KMgNdHg (F-43m)

KMgNdHg was derived from NaMgNdHg (F-43m; itself made from NaLaHg2 by substitution) by replacing Na by K.

The geometry is from PBEsol (VASP, 520 eV cutoff) under symmetry constraints. Single-point runs followed with all-electron PBE (FLEUR). Values from the machine-learned potential PET-OMat-S and MS2 (VASP) follow a separate relaxation.

Computing times, on virtual CPUs of a shared server
Method | k-points | One run
PBEsol (VASP) | 9×9×9 | not given
PBE (FLEUR) | 9×9×9 | 8.1 min on 4 CPUs
MS2 (VASP) | 9×9×9 | not given
PET-OMat-S | n/a | under 1 s on 1 CPU
One run is the wall time to compute the 4-atom cell from scratch, at fixed geometry with those k-points, plus any analysis of its bands, orbitals and charges, which differs between methods.

The density of states is a broadened average over interpolated bands, and can be 20% or more from the value at the Fermi level itself. PBEsol: Without U the 4f levels lie too near the Fermi level. MS2: Without U the 4f levels lie too near the Fermi level. PBE: The open 4f shell is treated as ordinary bands, which puts it at or too near the Fermi level, so gaps aren't realistic. The Fermi velocity is from interpolated bands, which at times puts it 10 to 20% too low. The spins were started parallel, and another order may lie lower.

Property | PBEsol | PET-OMat-S | MS2 | PBE
Formation energy (eV/atom) | 0.040 | 0.029 | 0.095 | n/a
Spin moment per atom (μB) | 1.03 | n/a | 1.10 | 1.02
Volume per atom (Å³) | 30.61 | 31.19 | 31.98 | n/a
Bulk modulus (GPa) | n/a | 26 | n/a | n/a
Density of states at E_F (states/eV per atom) | 2.43 | n/a | 2.16 | 4.97
Mean Fermi velocity (10⁵ m/s) | 1.4 | n/a | 1.7 | 0.7

It has no band gap in PBEsol, and the states at the Fermi level are mainly Nd f.

At 0 K, PET-OMat-S finds no imaginary vibration in a supercell of 32 atoms. In PBEsol it is unstable against its elements.

The crystal is cubic (F-43m). Its primitive cell in POSCAR format:
KMgNdHg
1.0
3.941 -2.7867 -2.7867
0 0 -5.5735
3.941 2.7867 -2.7867
K Mg Nd Hg
1 1 1 1
Direct
0 0 0
0.75 0.75 0.75
0.5 0.5 0.5
0.25 0.25 0.25